Relaxed structures: Al2Cu

Films of Al2Cu with (110) faces were cut to different thicknesses. Each has the bulk's composition, and bare surfaces. Indices refer to the conventional cell of the ordered crystal (Immm). On the cubic axes of the simpler crystal in which Al and Cu aren't told apart, (110) is of the type {111}. The in-plane lattice was held at the bulk's, and all atoms relaxed.

Al2Cu (Immm), relaxed in PBE (GPAW):
{"group": "Immm", "cell": {"a": 2.814, "b": 3.805, "c": 8.282}, "sites": [["Al", "4i", 0, 0, 0.3374], ["Cu", "2a", 0, 0, 0]]}

The (110) surface of Al2Cu (Immm), 4.5 Å film, relaxed in PBE (GPAW):
6
Lattice="4.7324 0 0 -2.3662 4.1412 0 0 0 15.2596" pbc="T T F"
Al -0.725 1.371 6.415
Al 1.641 2.77 6.415
Cu 1.625 0 6.608
Cu 3.394 0 8.652
Al 1.012 1.371 8.845
Al -1.354 2.77 8.845

The (110) surface of Al2Cu (Immm), 6.8 Å film, relaxed in PBE (GPAW):
9
Lattice="4.7324 0 0 -2.3662 4.1412 0 0 0 17.5191" pbc="T T F"
Al -0.758 1.354 6.428
Al 1.609 2.788 6.428
Cu 1.618 0 6.575
Cu 3.347 0 8.76
Al 0.98 1.365 8.76
Al -1.386 2.776 8.76
Cu 0.343 0 10.944
Al 2.718 1.354 11.091
Al 0.352 2.788 11.091

The (110) surface of Al2Cu (Immm), 9.0 Å film, relaxed in PBE (GPAW):
12
Lattice="4.7324 0 0 -2.3662 4.1412 0 0 0 19.7787" pbc="T T F"
Al -0.704 1.352 6.459
Al 1.662 2.789 6.459
Cu 1.702 0 6.61
Cu 3.37 0 8.774
Al 0.968 1.359 8.757
Al -1.398 2.782 8.757
Cu 0.264 0 11.005
Al 2.665 1.359 11.022
Al 0.299 2.782 11.022
Cu 1.932 0 13.168
Al -0.395 1.352 13.32
Al 1.972 2.789 13.32

The (110) surface of Al2Cu (Immm), 11.3 Å film, relaxed in PBE (GPAW):
15
Lattice="4.7324 0 0 -2.3662 4.1412 0 0 0 22.0383" pbc="T T F"
Al -0.716 1.355 6.467
Al 1.65 2.787 6.467
Cu 1.693 0 6.634
Cu 3.391 0 8.808
Al 0.982 1.354 8.777
Al -1.384 2.788 8.777
Cu 0.287 0 11.019
Al 2.654 1.348 11.019
Al 0.287 2.793 11.019
Cu 1.916 0 13.23
Al -0.407 1.354 13.261
Al 1.959 2.788 13.261
Cu 3.614 0 15.404
Al 1.29 1.355 15.571
Al -1.076 2.787 15.571
